Computed properties of MgZn4O5 (C2/m)

The starting structure is that of ZnO (Fm-3m), with 1/5 of the Zn replaced by Mg in one ordered arrangement.

r2SCAN: meta-GGA DFT, gave the structure
r2SCAN0: hybrid DFT, at the r2SCAN geometry
PBEsol: plane-wave DFT, relaxed for itself

Computing times, on virtual CPUs of a shared Intel Xeon (Granite Rapids) server
Method | k-points | One run
r2SCAN | 9×9×9 | 3.5 min on 2 CPUs
PBEsol | 9×9×9 | 2.7 min on 1 CPU
r2SCAN+D4 | 9×9×9 | 3.5 min on 1 CPU
r2SCAN0 | 5×5×5 | 1.7 min on 8 CPUs
One run is the wall time to compute the 10-atom cell from scratch, at fixed geometry with those k-points, plus any analysis of its bands, orbitals and charges, which differs between methods.

Property | Method and value
Band gap (eV) | r2SCAN gives 2.09, r2SCAN0 gives 4.42, PBEsol gives 1.37
Formation energy (eV/atom) | r2SCAN gives −1.820, PBEsol gives −1.642
Volume per atom (Å³) | r2SCAN gives 9.64, PBEsol gives 9.63
Mean static permittivity | r2SCAN gives 20.4, PBEsol gives 22.3
Bulk modulus (GPa) | PBEsol gives 180
Harmonic-mean electron mass (m_e) | r2SCAN gives 0.246, PBEsol gives 0.216

In r2SCAN the gap is indirect; the valence edge is mainly O p and Zn d; the conduction edge is mainly Zn s and O s.

The measured smallest direct gap is 4.73 eV (Lu et al., 2013; on samples of about this composition whose sites are disordered), while r2SCAN gives 2.41 eV.

At 0 K, r2SCAN finds no imaginary vibration at the zone centre.

The crystal is monoclinic (C2/m). Its primitive cell in POSCAR format:
MgZn4O5
1.0
-3.0117 0 0
1.5059 4.9888 0.0008
1.5059 1.3593 -6.4127
O Mg Zn
5 1 4
Direct
0.3009 0.8993 0.7025
0.9022 0.7064 0.0981
0.5 0.5 0.5
0.0978 0.2936 0.9019
0.6991 0.1007 0.2975
0.5 0 0
0.3017 0.4044 0.199
0.8981 0.1984 0.5979
0.1019 0.8016 0.4021
0.6983 0.5956 0.801